Relaxed structures: Fe2GaC

Biaxial strain was applied to Fe2GaC in the (10-10) plane. Positive strain is tensile. The atoms and the rest of the lattice relaxed, so that the only stress is the imposed one.

Fe2GaC (P-6m2), -1% biaxial strain in the (10-10) plane, spin-polarized, relaxed in PBEsol:
{"group": "Amm2", "cell": {"a": 11.67, "b": 2.813, "c": 4.976}, "sites": [["C", "4c", 0.2522, 0, 0.9997], ["Fe", "4c", 0.1673, 0, 0.3325], ["Fe", "4c", 0.3318, 0, 0.668], ["Ga", "2a", 0, 0, 0.6645], ["Ga", "2b", 0.5, 0, 0.3351]]}

Fe2GaC (P-6m2), -2% biaxial strain in the (10-10) plane, spin-polarized, relaxed in PBEsol:
{"group": "Amm2", "cell": {"a": 11.553, "b": 2.784, "c": 5.03}, "sites": [["C", "4c", 0.2522, 0, 0.9994], ["Fe", "4c", 0.1672, 0, 0.3317], ["Fe", "4c", 0.3319, 0, 0.6693], ["Ga", "2a", 0, 0, 0.6621], ["Ga", "2b", 0.5, 0, 0.3372]]}

Fe2GaC (P-6m2), -3% biaxial strain in the (10-10) plane, spin-polarized, relaxed in PBEsol:
{"group": "Amm2", "cell": {"a": 11.435, "b": 2.756, "c": 5.083}, "sites": [["C", "4c", 0.2522, 0, 0.9991], ["Fe", "4c", 0.167, 0, 0.331], ["Fe", "4c", 0.3322, 0, 0.6704], ["Ga", "2a", 0, 0, 0.6594], ["Ga", "2b", 0.5, 0, 0.3398]]}

Fe2GaC (P-6m2), -3% biaxial strain in the (10-10) plane, spin-polarized, relaxed in r2SCAN:
{"group": "Amm2", "cell": {"a": 11.846, "b": 2.739, "c": 5.022}, "sites": [["C", "4c", 0.2501, 0, 0.9996], ["Fe", "4c", 0.1639, 0, 0.3305], ["Fe", "4c", 0.3334, 0, 0.6706], ["Ga", "2a", 0, 0, 0.6601], ["Ga", "2b", 0.5, 0, 0.3385]]}

Fe2GaC (P-6m2), -3% biaxial strain in the (10-10) plane, other dimensions held, spin-polarized, relaxed in PBEsol:
{"group": "Amm2", "cell": {"a": 11.435, "b": 2.756, "c": 4.921}, "sites": [["C", "4c", 0.252, 0, 0.9996], ["Fe", "4c", 0.1658, 0, 0.3317], ["Fe", "4c", 0.3335, 0, 0.6689], ["Ga", "2a", 0, 0, 0.6621], ["Ga", "2b", 0.5, 0, 0.3377]]}
